Crystal record: RhNi2Zn2C2 (Pbam)

The starting structure is that of Li2Rh3B2 (Pbam), with the Rh on one of its sites replaced by Ni, Li replaced by Zn, and B replaced by C.

Method
VASP relaxed the atoms and the lattice in PBE, with PBE PAW potentials (C, Ni_pv, Zn, Rh_pv), a 520 eV cutoff, Gaussian smearing of 0.1 eV and 4×3×10 k-points along the computed cell's own vectors. The spins are collinear and spin–orbit coupling is left out, so no moment has an orbital part. An atom's moment is the part within a sphere round it, so the atoms' moments needn't add up to the cell's.

Computing times, on virtual CPUs of a shared server
Method | k-points | Work | Runs | Total CPU time
PBE (VASP) | 4×3×10 | 1 cell of 14 atoms, relaxed | 12 | 7.9 h
A total includes any relaxation, mostly from another method's geometry, and further runs for band edges, spin states, other properties or references, whose cells and meshes can differ.

The atoms moved far, or the cell changed much in shape, as it relaxed. So its bonds may not be those of the starting structure. The PBE formation energy is against the pure elements, each relaxed by the same method, and has no fitted corrections. In a test on known compounds, such values lay typically 0.05 eV per atom from measured enthalpies, and over 0.18 in one case of ten.

Structure
The crystal is orthorhombic, Pbam (No. 55), with a = 6.787 Å, b = 8.711 Å, c = 2.820 Å. These and the sites are of the conventional cell, and the computed one has 14 atoms.

Element | Site | Position | Spin moment in PBE (μB)
C | 4h | 0.3203, 0.3864, 1/2 | 0.00
Ni | 4g | 0.1425, 0.4047, 0 | 0.00
Zn | 4h | 0.3212, 0.1509, 1/2 | 0.00
Rh | 2a | 0, 0, 0 | 0.00

Results
Property | Method and value
Net spin moment of the 14-atom cell | PBE gives 0.00 μB
Formation energy | PBE gives 0.420 eV/atom
Volume | PBE gives 11.91 Å³ per atom

In PBE the state given has no atom with a moment of 0.1 μB or more, and no gap or one of under 0.1 eV. Its spins started with sizes of 1.5 μB on Ni. The crystal was first relaxed from a start with parallel spins, and two other patterns of signs were then tried at that geometry. Both ended with much the same moments as the first. An order that wasn't tried may lie lower. The relaxation kept the symmetry of the atoms and their starting spins. Any distortions of under 0.02 Å were then averaged out.

As the formation energy is positive, the crystal is unstable against its elements in this method.